Orthorhombic TiNb3CrN5 from first principles

The starting structure is that of NbN (Fm-3m), with 1/5 of the Nb replaced by Ti and 1/5 of the Nb replaced by Cr in one ordered arrangement.

How was it computed?
We optimised the atoms and lattice with plane-wave r2SCAN in VASP, keeping the symmetry. For comparison we relaxed it with PBEsol (VASP) and the machine-learned potential SevenNet-l3i5.

Computing times, on virtual CPUs of a shared AMD EPYC server
Method | k-points | One run
r2SCAN (VASP) | 10×10×10 | not given
PBEsol (VASP) | 10×10×10 | not given
SCAN+rVV10 (VASP) | 10×10×10 | not given
HSE06 (VASP) | 5×5×5 | not given
SevenNet-l3i5 | n/a | under 1 s on 1 CPU
PBEsol+DMFT (w2dynamics) | 12×12×12 | 27 min on 16 CPUs
One run is the wall time to compute the 10-atom cell from scratch, at fixed geometry with those k-points, plus any analysis of its bands, orbitals and charges, which differs between methods. DMFT's k-points and times are for primitive cells, which can have fewer atoms, and one run covers its bands and all the iterations of its loop.

A machine-learned potential finds that this structure, once disturbed, distorts and gains at least 13 meV per atom. r2SCAN tends to overstate a metal's moments. The density of states is a broadened average over interpolated bands, and can be 20% or more from the value at the Fermi level itself. The spins were started parallel, and another order may lie lower.

Where are the atoms?
data_TiNb3CrN5
_symmetry_space_group_name_H-M 'Imm2'
_symmetry_Int_Tables_number 44
_cell_length_a 3.058
_cell_length_b 4.328
_cell_length_c 15.414
_cell_angle_alpha 90
_cell_angle_beta 90
_cell_angle_gamma 90
loop_
_atom_site_label
_atom_site_fract_x
_atom_site_fract_y
_atom_site_fract_z
N1 0 0 0.9912
N2 0 0 0.6101
N3 0 0 0.1991
N4 0 0 0.7979
N5 0 0 0.4015
Ti1 0 0.5 0.3973
Cr1 0 0.5 0.2038
Nb1 0 0.5 0.0036
Nb2 0.5 0 0.0948
Nb3 0.5 0 0.3007

What does the calculation predict?
Property | Method and value
Formation energy (eV/atom) | r2SCAN gives −1.247, PBEsol gives −1.236, SevenNet-l3i5 gives −0.949
Spin moment per atom (μB) | r2SCAN gives 0.23, PBEsol gives 0.14
Volume per atom (Å³) | r2SCAN gives 10.20, PBEsol gives 9.87, SevenNet-l3i5 gives 10.34
Density of states at E_F (states/eV per atom) | r2SCAN gives 0.50, PBEsol gives 0.45

It has no band gap in r2SCAN. Dynamical mean-field theory (PBEsol+DMFT in w2dynamics; U = 5.7 eV and J = 0.7 eV on Cr d; U = 3.1 eV and J = 0.48 eV on Nb d; U = 4.6 eV and J = 0.57 eV on Ti d; a static U of 6 eV on N p) describes the paramagnet at 600 K. Such results depend on U and J, and some true Mott insulators stay metals. The paramagnet is a bad metal, in which d electrons of Cr scatter too strongly to form quasiparticles, so it has no mass enhancement. It has unscreened d moments of up to 2.3 μB.

What is known of its stability?
At 0 K, SevenNet-l3i5 finds it unstable, with imaginary vibration at the zone centre (down to 93i cm⁻¹).